Relaxed structures: KNbO3

One point defect at a time was put into KNbO3: O vacancy (6-fold site); Li interstitial. The perfect cell has 30 atoms. Its lattice was held, and the atoms relaxed.

A neutral O vacancy (6-fold site) in KNbO3 (Amm2), 30-atom cell, spin-polarized, relaxed in PBE (Quantum ESPRESSO) (doubtful: the result may have an error that comes from the set-up or the analysis):
29
Lattice="-3.9836 0 5.8201 -3.9836 0 -5.8201 0 -8.6775 2.91" pbc="T T T"
O -3.984 -4.311 -4.256
O -3.984 -1.372 -4.236
Nb -3.984 -2.947 -2.83
K -5.964 -0.02 -2.786
K -2.003 -0.02 -2.786
O -3.984 -4.412 -1.348
O -3.984 -1.421 -1.263
O -5.939 -5.829 0.075
O -2.028 -5.829 0.075
K -5.974 -2.905 0.115
K -1.993 -2.905 0.115
Nb -3.984 -0.063 0.138
Nb -3.984 -5.63 0.306
O -3.984 -7.21 1.493
O -3.984 -4.307 1.593
O -3.984 -1.428 1.587
K -5.982 -5.783 3.021
K -1.986 -5.783 3.021
O -5.971 -2.89 3.037
Nb -3.984 -2.891 3.04
O -1.996 -2.89 3.037
O -6.014 -8.601 3.108
O -1.953 -8.601 3.108
O -3.984 -7.216 4.51
O -3.984 -4.357 4.482
O -3.984 -1.464 4.485
Nb -3.984 -0.151 5.775
Nb -3.984 -5.803 5.862
O -3.984 -7.25 7.474

A neutral Li interstitial in KNbO3 (Amm2), 30-atom cell, relaxed in PBE (Quantum ESPRESSO):
31
Lattice="-3.9836 0 5.8201 -3.9836 0 -5.8201 0 -8.6775 2.91" pbc="T T T"
Nb -3.974 0 -5.793
O -3.984 -4.381 -4.254
O -3.976 -1.53 -4.167
Nb -3.985 -2.888 -2.879
K -5.959 -0.008 -2.832
K -1.976 -0.275 -2.58
O -3.896 -7.27 -1.311
O -3.961 -4.426 -1.292
O -3.99 -1.481 -1.282
Nb -3.977 -5.744 0.038
Nb -3.961 0 0.027
O -5.959 -5.879 0.139
O -1.976 -5.94 0.122
K -5.959 -2.884 0.086
K -1.976 -2.919 0.089
O -1.976 -0.07 0.191
O -5.959 -0.037 0.27
O -3.976 -7.324 1.637
O -3.951 -4.381 1.566
O -3.959 -1.53 1.653
K -5.959 -5.61 2.789
Nb -3.95 -2.888 2.941
K -1.976 -5.821 2.99
O -5.959 -2.975 3.084
O -1.976 -2.996 3.094
Li -5.959 -7.285 4.513
O -4.039 -7.27 4.509
O -3.974 -4.426 4.528
O -3.945 -1.481 4.538
Nb -3.958 -5.744 5.858
O -3.959 -7.324 7.457
